Relaxed structures: Sc3Cu3SiGe2

In Sc3Cu3SiGe2, every Sc atom was replaced by Ti, Y or Zr. Each began in the structure of Sc3Cu3SiGe2, and the atoms and the lattice relaxed within its symmetry.

Sc3Cu3SiGe2 (P-62m), relaxed in LDA (GPAW):
{"group": "P-62m", "cell": {"a": 6.347, "c": 3.871}, "sites": [["Cu", "3g", 0, 0.7635, 0.5], ["Ge", "2d", "1/3", "2/3", 0.5], ["Sc", "3f", 0, 0.4286, 0], ["Si", "1a", 0, 0, 0]]}

Sc3Cu3SiGe2 (P-62m), relaxed in optPBE-vdW (VASP):
{"group": "P-62m", "cell": {"a": 6.543, "c": 3.955}, "sites": [["Cu", "3g", 0, 0.7622, 0.5], ["Ge", "2d", "1/3", "2/3", 0.5], ["Sc", "3f", 0, 0.4252, 0], ["Si", "1a", 0, 0, 0]]}

Sc3Cu3SiGe2 (P-62m), relaxed in r2SCAN+D3(BJ) (our DFT code):
{"group": "P-62m", "cell": {"a": 6.425, "c": 3.908}, "sites": [["Cu", "3g", 0, 0.7643, 0.5], ["Ge", "2d", "1/3", "2/3", 0.5], ["Sc", "3f", 0, 0.4276, 0], ["Si", "1a", 0, 0, 0]]}

Sc3Cu3SiGe2 (P-62m), relaxed in HSE06 (our DFT code):
{"group": "P-62m", "cell": {"a": 6.506, "c": 3.945}, "sites": [["Cu", "3g", 0, 0.7631, 0.5], ["Ge", "2d", "1/3", "2/3", 0.5], ["Sc", "3f", 0, 0.4277, 0], ["Si", "1a", 0, 0, 0]]}

Ti3Cu3SiGe2 (P-62m), relaxed in PBEsol (our DFT code):
{"group": "P-62m", "cell": {"a": 6.209, "c": 3.73}, "sites": [["Cu", "3g", 0, 0.7611, 0.5], ["Ge", "2d", "1/3", "2/3", 0.5], ["Si", "1a", 0, 0, 0], ["Ti", "3f", 0, 0.4194, 0]]}

Ti3Cu3SiGe2 (P-62m), relaxed in LDA (GPAW):
{"group": "P-62m", "cell": {"a": 6.154, "c": 3.699}, "sites": [["Cu", "3g", 0, 0.7609, 0.5], ["Ge", "2d", "1/3", "2/3", 0.5], ["Si", "1a", 0, 0, 0], ["Ti", "3f", 0, 0.4201, 0]]}

Ti3Cu3SiGe2 (P-62m), relaxed in optPBE-vdW (VASP):
{"group": "P-62m", "cell": {"a": 6.325, "c": 3.782}, "sites": [["Cu", "3g", 0, 0.7601, 0.5], ["Ge", "2d", "1/3", "2/3", 0.5], ["Si", "1a", 0, 0, 0], ["Ti", "3f", 0, 0.4174, 0]]}

Ti3Cu3SiGe2 (P-62m), relaxed in r2SCAN+D3(BJ) (our DFT code):
{"group": "P-62m", "cell": {"a": 6.202, "c": 3.729}, "sites": [["Cu", "3g", 0, 0.7617, 0.5], ["Ge", "2d", "1/3", "2/3", 0.5], ["Si", "1a", 0, 0, 0], ["Ti", "3f", 0, 0.4189, 0]]}

Ti3Cu3SiGe2 (P-62m), relaxed in HSE06 (our DFT code):
{"group": "P-62m", "cell": {"a": 6.262, "c": 3.747}, "sites": [["Cu", "3g", 0, 0.7611, 0.5], ["Ge", "2d", "1/3", "2/3", 0.5], ["Si", "1a", 0, 0, 0], ["Ti", "3f", 0, 0.4185, 0]]}

Y3Cu3SiGe2 (P-62m), relaxed in PBEsol (our DFT code):
{"group": "P-62m", "cell": {"a": 6.736, "c": 4.074}, "sites": [["Cu", "3g", 0, 0.7686, 0.5], ["Ge", "2d", "1/3", "2/3", 0.5], ["Si", "1a", 0, 0, 0], ["Y", "3f", 0, 0.4229, 0]]}

Y3Cu3SiGe2 (P-62m), relaxed in LDA (GPAW):
{"group": "P-62m", "cell": {"a": 6.665, "c": 4.037}, "sites": [["Cu", "3g", 0, 0.7682, 0.5], ["Ge", "2d", "1/3", "2/3", 0.5], ["Si", "1a", 0, 0, 0], ["Y", "3f", 0, 0.4234, 0]]}

Y3Cu3SiGe2 (P-62m), relaxed in optPBE-vdW (VASP):
{"group": "P-62m", "cell": {"a": 6.882, "c": 4.122}, "sites": [["Cu", "3g", 0, 0.7663, 0.5], ["Ge", "2d", "1/3", "2/3", 0.5], ["Si", "1a", 0, 0, 0], ["Y", "3f", 0, 0.4201, 0]]}

Y3Cu3SiGe2 (P-62m), relaxed in r2SCAN+D3(BJ) (our DFT code):
{"group": "P-62m", "cell": {"a": 6.775, "c": 4.079}, "sites": [["Cu", "3g", 0, 0.7698, 0.5], ["Ge", "2d", "1/3", "2/3", 0.5], ["Si", "1a", 0, 0, 0], ["Y", "3f", 0, 0.4222, 0]]}

Y3Cu3SiGe2 (P-62m), relaxed in HSE06 (our DFT code):
{"group": "P-62m", "cell": {"a": 6.855, "c": 4.113}, "sites": [["Cu", "3g", 0, 0.7668, 0.5], ["Ge", "2d", "1/3", "2/3", 0.5], ["Si", "1a", 0, 0, 0], ["Y", "3f", 0, 0.4217, 0]]}

Zr3Cu3SiGe2 (P-62m), relaxed in PBEsol (our DFT code):
{"group": "P-62m", "cell": {"a": 6.473, "c": 3.871}, "sites": [["Cu", "3g", 0, 0.7648, 0.5], ["Ge", "2d", "1/3", "2/3", 0.5], ["Si", "1a", 0, 0, 0], ["Zr", "3f", 0, 0.4164, 0]]}

Zr3Cu3SiGe2 (P-62m), relaxed in LDA (GPAW):
{"group": "P-62m", "cell": {"a": 6.416, "c": 3.838}, "sites": [["Cu", "3g", 0, 0.7646, 0.5], ["Ge", "2d", "1/3", "2/3", 0.5], ["Si", "1a", 0, 0, 0], ["Zr", "3f", 0, 0.4168, 0]]}

Zr3Cu3SiGe2 (P-62m), relaxed in optPBE-vdW (VASP):
{"group": "P-62m", "cell": {"a": 6.591, "c": 3.926}, "sites": [["Cu", "3g", 0, 0.7637, 0.5], ["Ge", "2d", "1/3", "2/3", 0.5], ["Si", "1a", 0, 0, 0], ["Zr", "3f", 0, 0.4146, 0]]}

Zr3Cu3SiGe2 (P-62m), relaxed in r2SCAN+D3(BJ) (our DFT code):
{"group": "P-62m", "cell": {"a": 6.485, "c": 3.876}, "sites": [["Cu", "3g", 0, 0.7659, 0.5], ["Ge", "2d", "1/3", "2/3", 0.5], ["Si", "1a", 0, 0, 0], ["Zr", "3f", 0, 0.4159, 0]]}

Zr3Cu3SiGe2 (P-62m), relaxed in HSE06 (our DFT code):
{"group": "P-62m", "cell": {"a": 6.543, "c": 3.896}, "sites": [["Cu", "3g", 0, 0.7646, 0.5], ["Ge", "2d", "1/3", "2/3", 0.5], ["Si", "1a", 0, 0, 0], ["Zr", "3f", 0, 0.416, 0]]}

Ti3Cu3SiGe2 (P-62m), held on the lattice of Sc3Cu3SiGe2, relaxed in r2SCAN (our DFT code):
{"group": "P-62m", "cell": {"a": 6.471, "c": 3.931}, "sites": [["Cu", "3g", 0, 0.7631, 0.5], ["Ge", "2d", "1/3", "2/3", 0.5], ["Si", "1a", 0, 0, 0], ["Ti", "3f", 0, 0.4161, 0]]}

Ti3Cu3SiGe2 (P-62m), held on the lattice of Sc3Cu3SiGe2, relaxed in PBEsol (our DFT code):
{"group": "P-62m", "cell": {"a": 6.412, "c": 3.909}, "sites": [["Cu", "3g", 0, 0.7624, 0.5], ["Ge", "2d", "1/3", "2/3", 0.5], ["Si", "1a", 0, 0, 0], ["Ti", "3f", 0, 0.4185, 0]]}

Ti3Cu3SiGe2 (P-62m), held on the lattice of Sc3Cu3SiGe2, relaxed in LDA (GPAW):
{"group": "P-62m", "cell": {"a": 6.347, "c": 3.871}, "sites": [["Cu", "3g", 0, 0.7622, 0.5], ["Ge", "2d", "1/3", "2/3", 0.5], ["Si", "1a", 0, 0, 0], ["Ti", "3f", 0, 0.4196, 0]]}

Ti3Cu3SiGe2 (P-62m), held on the lattice of Sc3Cu3SiGe2, relaxed in optPBE-vdW (VASP):
{"group": "P-62m", "cell": {"a": 6.543, "c": 3.955}, "sites": [["Cu", "3g", 0, 0.7607, 0.5], ["Ge", "2d", "1/3", "2/3", 0.5], ["Si", "1a", 0, 0, 0], ["Ti", "3f", 0, 0.4152, 0]]}

Ti3Cu3SiGe2 (P-62m), held on the lattice of Sc3Cu3SiGe2, relaxed in r2SCAN+D3(BJ) (our DFT code):
{"group": "P-62m", "cell": {"a": 6.425, "c": 3.908}, "sites": [["Cu", "3g", 0, 0.763, 0.5], ["Ge", "2d", "1/3", "2/3", 0.5], ["Si", "1a", 0, 0, 0], ["Ti", "3f", 0, 0.417, 0]]}

Ti3Cu3SiGe2 (P-62m), held on the lattice of Sc3Cu3SiGe2, relaxed in HSE06 (our DFT code):
{"group": "P-62m", "cell": {"a": 6.506, "c": 3.945}, "sites": [["Cu", "3g", 0, 0.762, 0.5], ["Ge", "2d", "1/3", "2/3", 0.5], ["Si", "1a", 0, 0, 0], ["Ti", "3f", 0, 0.4158, 0]]}
